Relaxed structures: AgC4N3

In AgC4N3, every Ag atom was replaced by Cu or Au. Each began in the structure of AgC4N3, and the atoms and the lattice relaxed within its symmetry.

CuC4N3 (Ima2), relaxed in rVV10 (our DFT code):
{"group": "Ima2", "cell": {"a": 7.808, "b": 10.06, "c": 5.697}, "sites": [["C", "4b", 0.25, 0.0437, 0.4122], ["C", "4b", 0.25, 0.1193, 0.6195], ["C", "8c", 0.0936, 0.148, 0.7298], ["Cu", "4b", 0.25, 0.6326, 0.4754], ["N", "4b", 0.25, 0.5233, 0.7441], ["N", "8c", 0.0399, 0.6683, 0.3163]]}

CuC4N3 (Ima2), relaxed in r2SCAN+D3(BJ) (our DFT code) (doubtful: it relaxed to a cell whose proportions differ from the given one's by over 8%):
{"group": "Ima2", "cell": {"a": 7.75, "b": 9.924, "c": 5.639}, "sites": [["C", "4b", 0.25, 0.042, 0.4122], ["C", "4b", 0.25, 0.1182, 0.6203], ["C", "8c", 0.0932, 0.1473, 0.7305], ["Cu", "4b", 0.25, 0.6342, 0.4741], ["N", "4b", 0.25, 0.5251, 0.7432], ["N", "8c", 0.0404, 0.6681, 0.3164]]}

AuC4N3 (Ima2), unstable to distortion according to a learned potential, relaxed in rVV10 (our DFT code) (doubtful: it relaxed to a cell whose proportions differ from the given one's by over 8%):
{"group": "Ima2", "cell": {"a": 7.436, "b": 9.895, "c": 6.61}, "sites": [["Au", "4b", 0.25, 0.1, 0.9835], ["C", "4b", 0.25, 0.5624, 0.0728], ["C", "4b", 0.25, 0.6296, 0.8865], ["C", "8c", 0.0872, 0.6573, 0.7876], ["N", "4b", 0.25, 0.5056, 0.2279], ["N", "8c", 0.0485, 0.1821, 0.2053]]}

AuC4N3 (Ima2), unstable to distortion according to a learned potential, relaxed in r2SCAN+D3(BJ) (our DFT code) (doubtful: it relaxed to a cell whose proportions differ from the given one's by over 8%):
{"group": "Ima2", "cell": {"a": 7.35, "b": 9.865, "c": 6.553}, "sites": [["Au", "4b", 0.25, 0.5982, 0.5165], ["C", "4b", 0.25, 0.0622, 0.4259], ["C", "4b", 0.25, 0.1291, 0.6128], ["C", "8c", 0.0863, 0.1561, 0.7127], ["N", "4b", 0.25, 0.0058, 0.2707], ["N", "8c", 0.0495, 0.6801, 0.2961]]}

CuC4N3 (Ima2), held on the lattice of AgC4N3, relaxed in HSE06+D3 (VASP):
{"group": "Ima2", "cell": {"a": 7.896, "b": 10.264, "c": 6.354}, "sites": [["C", "4b", 0.25, 0.0442, 0.4188], ["C", "4b", 0.25, 0.1089, 0.6159], ["C", "8c", 0.0956, 0.1339, 0.7217], ["Cu", "4b", 0.25, 0.608, 0.4836], ["N", "4b", 0.25, 0.5109, 0.7583], ["N", "8c", 0.0313, 0.6499, 0.3118]]}

CuC4N3 (Ima2), held on the lattice of AgC4N3, relaxed in rVV10 (our DFT code):
{"group": "Ima2", "cell": {"a": 7.907, "b": 9.65, "c": 6.439}, "sites": [["C", "4b", 0.25, 0.5458, 0.0821], ["C", "4b", 0.25, 0.6131, 0.884], ["C", "8c", 0.0946, 0.6396, 0.778], ["Cu", "4b", 0.25, 0.1107, 0.0158], ["N", "4b", 0.25, 0.0118, 0.7438], ["N", "8c", 0.0333, 0.1562, 0.1874]]}

CuC4N3 (Ima2), held on the lattice of AgC4N3, relaxed in r2SCAN+D3(BJ) (our DFT code):
{"group": "Ima2", "cell": {"a": 7.853, "b": 9.576, "c": 6.376}, "sites": [["C", "4b", 0.25, 0.5454, 0.0826], ["C", "4b", 0.25, 0.6123, 0.8833], ["C", "8c", 0.0944, 0.6389, 0.7769], ["Cu", "4b", 0.25, 0.1096, 0.0183], ["N", "4b", 0.25, 0.0114, 0.7453], ["N", "8c", 0.0336, 0.1555, 0.1865]]}
